Lu2InSi2 (Immm)

This crystal was modelled from Lu2AlSi2 (Immm) by replacing Al by In.

Our DFT code relaxed the cell in r2SCAN, with our DFT code's soft PAW datasets, plane waves to 500 eV, Gaussian smearing of 0.1 eV. A copy was also relaxed with PBEsol (our DFT code) and the machine-learned potential PET-OMat-S.

Computing times, on virtual CPUs of a shared AMD EPYC server
Method | k-points | One run
r2SCAN (our DFT code) | 12×12×12 | 2.1 min on 1 CPU
r2SCAN (VASP) | 12×12×12 | not given
PBEsol (our DFT code) | 12×12×12 | 71 s on 1 CPU
SCAN+rVV10 (VASP) | 12×12×12 | not given
r2SCAN+SOC (our DFT code) | 12×12×12 | 64 s on 4 CPUs
HSE06 (our DFT code) | 10×10×10 | 42 s on 12 CPUs
HSEsol+SOC (our DFT code) | 10×10×10 | 3.3 min on 16 CPUs
PET-OMat-S | n/a | under 1 s on 1 CPU
One run is the wall time to compute the 5-atom cell from scratch, at fixed geometry with those k-points, plus any analysis of its bands, orbitals and charges, which differs between methods.

The density of states is a broadened average over interpolated bands, and can be 20% or more from the value at the Fermi level itself.

data_Lu2InSi2
_symmetry_space_group_name_H-M 'Immm'
_symmetry_Int_Tables_number 71
_cell_length_a 4.152
_cell_length_b 5.923
_cell_length_c 8.312
_cell_angle_alpha 90
_cell_angle_beta 90
_cell_angle_gamma 90
loop_
_atom_site_label
_atom_site_fract_x
_atom_site_fract_y
_atom_site_fract_z
In1 0.5 0 0
Si1 0 0.3028 0
Lu1 0 0 0.2886

At 0 K, PBEsol finds no imaginary vibration at the zone centre.

Property | r2SCAN | PBEsol | PET-OMat-S
Formation energy (eV/atom) | −0.636 | −0.634 | −0.553
Volume per atom (Å³) | 20.44 | 19.93 | 20.80
Bulk modulus (GPa) | n/a | n/a | 81
Density of states at E_F (states/eV per atom) | 0.40 | 0.43 | n/a
Highest phonon at Γ (cm⁻¹) | n/a | 438 | 405

It has no band gap in r2SCAN. It has none in HSE06 or HSEsol+SOC either.